Relaxed structures: CuNiO2

Films of CuNiO2 with (100) faces were cut to different thicknesses. Each has the bulk's composition, and bare surfaces. Indices refer to the conventional cell of the ordered crystal (C2/m). The in-plane lattice was held at the bulk's, and all atoms relaxed.

CuNiO2 (C2/m), spin-polarized, relaxed in r2SCAN (doubtful):
{"group": "C2/m", "cell": {"a": 5.423, "b": 2.82, "c": 5.569, "beta": 116.42}, "sites": [["Cu", "2a", 0, 0, 0], ["Ni", "2c", 0, 0, 0.5], ["O", "4i", 0.0831, 0.5, 0.2709]]}

CuNiO2 (C2/m), spin-polarized, relaxed in r2SCAN+rVV10 (doubtful):
{"group": "C2/m", "cell": {"a": 5.384, "b": 2.815, "c": 5.568, "beta": 116.79}, "sites": [["Cu", "2a", 0, 0, 0], ["Ni", "2c", 0, 0, 0.5], ["O", "4i", 0.0803, 0.5, 0.2705]]}

The (100) surface of CuNiO2 (C2/m), 4.8 Å film, spin-polarized, relaxed in r2SCAN (doubtful):
8
Lattice="5.5673 0 0 0 2.8196 0 0 0 16.3651" pbc="T T F"
O 2.302 0 6.752
Cu 0.954 1.41 6.905
Ni 3.66 1.41 7.117
O 5.15 0 7.209
Ni 5.165 0 9.248
O 3.675 1.41 9.156
Cu 2.303 0 9.46
O 0.956 1.41 9.613

The (100) surface of CuNiO2 (C2/m), 4.8 Å film, spin-polarized, relaxed in PBEsol:
8
Lattice="5.4715 0 0 0 2.8126 0 0 0 16.3651" pbc="T T F"
O 2.333 0 6.69
Cu 0.968 1.406 6.91
Ni 3.607 1.406 7.103
O 5.047 0 7.238
O 3.627 1.406 9.127
Ni 5.066 0 9.262
Cu 2.233 0 9.455
O 0.868 1.406 9.675

The (100) surface of CuNiO2 (C2/m), 4.8 Å film, spin-polarized, relaxed in r2SCAN+rVV10 (doubtful):
8
Lattice="5.5668 0 0 0 2.8154 0 0 0 16.3651" pbc="T T F"
O 2.3 0 6.769
Cu 0.952 1.408 6.917
Ni 3.66 1.408 7.12
O 5.146 0 7.21
Ni 5.164 0 9.245
O 3.678 1.408 9.155
Cu 2.305 0 9.448
O 0.957 1.408 9.596

The (100) surface of CuNiO2 (C2/m), 7.2 Å film, spin-polarized, relaxed in r2SCAN (doubtful):
12
Lattice="5.5673 0 0 0 2.8196 0 0 0 18.7787" pbc="T T F"
O 2.224 0 6.74
Cu 0.873 1.41 6.913
Ni 3.604 1.41 7.089
O 5.09 0 7.272
O 3.508 1.41 9.089
Cu 2.172 0 9.389
Ni 4.955 0 9.389
O 0.835 1.41 9.69
O 4.821 0 11.507
Ni 0.739 1.41 11.69
Cu 3.47 1.41 11.866
O 2.12 0 12.039

The (100) surface of CuNiO2 (C2/m), 7.2 Å film, spin-polarized, relaxed in PBEsol:
12
Lattice="5.4715 0 0 0 2.8126 0 0 0 18.7787" pbc="T T F"
O 2.322 0 6.657
Cu 0.954 1.406 6.928
Ni 3.61 1.406 7.072
O 5.055 0 7.338
O 3.483 1.406 9.051
Cu 2.134 0 9.389
Ni 4.87 0 9.389
O 0.786 1.406 9.727
O 4.685 0 11.441
Ni 0.659 1.406 11.706
Cu 3.314 1.406 11.851
O 1.947 0 12.122

The (100) surface of CuNiO2 (C2/m), 7.2 Å film, spin-polarized, relaxed in r2SCAN+rVV10 (doubtful):
12
Lattice="5.5668 0 0 0 2.8154 0 0 0 18.7787" pbc="T T F"
O 2.219 0 6.768
Cu 0.869 1.408 6.936
Ni 3.601 1.408 7.104
O 5.084 0 7.283
O 3.509 1.408 9.1
Cu 2.172 0 9.389
Ni 4.955 0 9.389
O 0.834 1.408 9.679
O 4.826 0 11.495
Ni 0.743 1.408 11.675
Cu 3.474 1.408 11.843
O 2.124 0 12.011

The (100) surface of CuNiO2 (C2/m), 9.7 Å film, spin-polarized, relaxed in r2SCAN (doubtful):
16
Lattice="5.5673 0 0 0 2.8196 0 0 0 21.1923" pbc="T T F"
O 2.154 0 6.732
Cu 0.806 1.41 6.91
Ni 3.535 1.41 7.082
O 5.026 0 7.271
O 3.419 1.41 9.074
Cu 2.077 0 9.384
Ni 4.884 0 9.382
O 0.768 1.41 9.762
O 4.662 0 11.431
Ni 0.546 1.41 11.81
Cu 3.352 1.41 11.809
O 2.011 0 12.119
O 0.404 1.41 13.921
Ni 1.894 0 14.111
Cu 4.623 0 14.282
O 3.275 1.41 14.46

The (100) surface of CuNiO2 (C2/m), 9.7 Å film, spin-polarized, relaxed in PBEsol:
16
Lattice="5.4715 0 0 0 2.8126 0 0 0 21.1923" pbc="T T F"
O 2.311 0 6.656
Cu 0.948 1.406 6.949
Ni 3.595 1.406 7.073
O 5.047 0 7.368
O 3.44 1.406 9.047
Cu 2.08 0 9.386
Ni 4.839 0 9.384
O 0.759 1.406 9.83
O 4.577 0 11.363
Ni 0.497 1.406 11.808
Cu 3.256 1.406 11.807
O 1.896 0 12.146
O 0.289 1.406 13.824
Ni 1.741 0 14.119
Cu 4.389 0 14.243
O 3.025 1.406 14.536

The (100) surface of CuNiO2 (C2/m), 9.7 Å film, spin-polarized, relaxed in r2SCAN+rVV10 (doubtful):
16
Lattice="5.5668 0 0 0 2.8154 0 0 0 21.1923" pbc="T T F"
O 2.146 0 6.773
Cu 0.798 1.408 6.945
Ni 3.528 1.408 7.109
O 5.016 0 7.293
O 3.418 1.408 9.098
Cu 2.075 0 9.395
Ni 4.88 0 9.393
O 0.763 1.408 9.759
O 4.666 0 11.433
Ni 0.549 1.408 11.8
Cu 3.354 1.408 11.797
O 2.011 0 12.094
O 0.414 1.408 13.899
Ni 1.901 0 14.084
Cu 4.631 0 14.248
O 3.283 1.408 14.419

The (100) surface of CuNiO2 (C2/m), 12.1 Å film, spin-polarized, relaxed in r2SCAN (doubtful):
20
Lattice="5.5673 0 0 0 2.8196 0 0 0 23.6059" pbc="T T F"
O 2.092 0 6.724
Cu 0.744 1.41 6.903
Ni 3.473 1.41 7.074
O 4.964 0 7.265
O 3.354 1.41 9.064
Cu 2.015 0 9.38
Ni 4.818 0 9.376
O 0.708 1.41 9.762
O 4.572 0 11.414
Ni 0.474 1.41 11.803
Cu 3.258 1.41 11.803
O 1.943 0 12.192
O 0.241 1.41 13.844
Ni 1.698 0 14.23
Cu 4.501 0 14.226
O 3.162 1.41 14.542
O 1.551 0 16.341
Ni 3.043 1.41 16.532
Cu 0.204 1.41 16.703
O 4.423 0 16.882

The (100) surface of CuNiO2 (C2/m), 12.1 Å film, spin-polarized, relaxed in PBEsol:
20
Lattice="5.4715 0 0 0 2.8126 0 0 0 23.6059" pbc="T T F"
O 2.303 0 6.659
Cu 0.941 1.406 6.954
Ni 3.587 1.406 7.074
O 5.042 0 7.376
O 3.428 1.406 9.047
Cu 2.071 0 9.401
Ni 4.823 0 9.383
O 0.751 1.406 9.852
O 4.536 0 11.356
Ni 0.466 1.406 11.803
Cu 3.202 1.406 11.803
O 1.867 0 12.25
O 0.181 1.406 13.754
Ni 1.58 0 14.223
Cu 4.332 0 14.205
O 2.975 1.406 14.559
O 1.362 0 16.23
Ni 2.817 1.406 16.532
Cu 5.463 1.406 16.652
O 4.101 0 16.947

The (100) surface of CuNiO2 (C2/m), 12.1 Å film, spin-polarized, relaxed in r2SCAN+rVV10 (doubtful):
20
Lattice="5.5668 0 0 0 2.8154 0 0 0 23.6059" pbc="T T F"
O 2.081 0 6.777
Cu 0.733 1.408 6.95
Ni 3.462 1.408 7.113
O 4.951 0 7.3
O 3.35 1.408 9.101
Cu 2.009 0 9.404
Ni 4.811 0 9.398
O 0.699 1.408 9.771
O 4.575 0 11.429
Ni 0.474 1.408 11.803
Cu 3.257 1.408 11.803
O 1.94 0 12.177
O 0.249 1.408 13.835
Ni 1.703 0 14.208
Cu 4.506 0 14.202
O 3.165 1.408 14.505
O 1.564 0 16.306
Ni 3.052 1.408 16.493
Cu 0.215 1.408 16.655
O 4.434 0 16.828
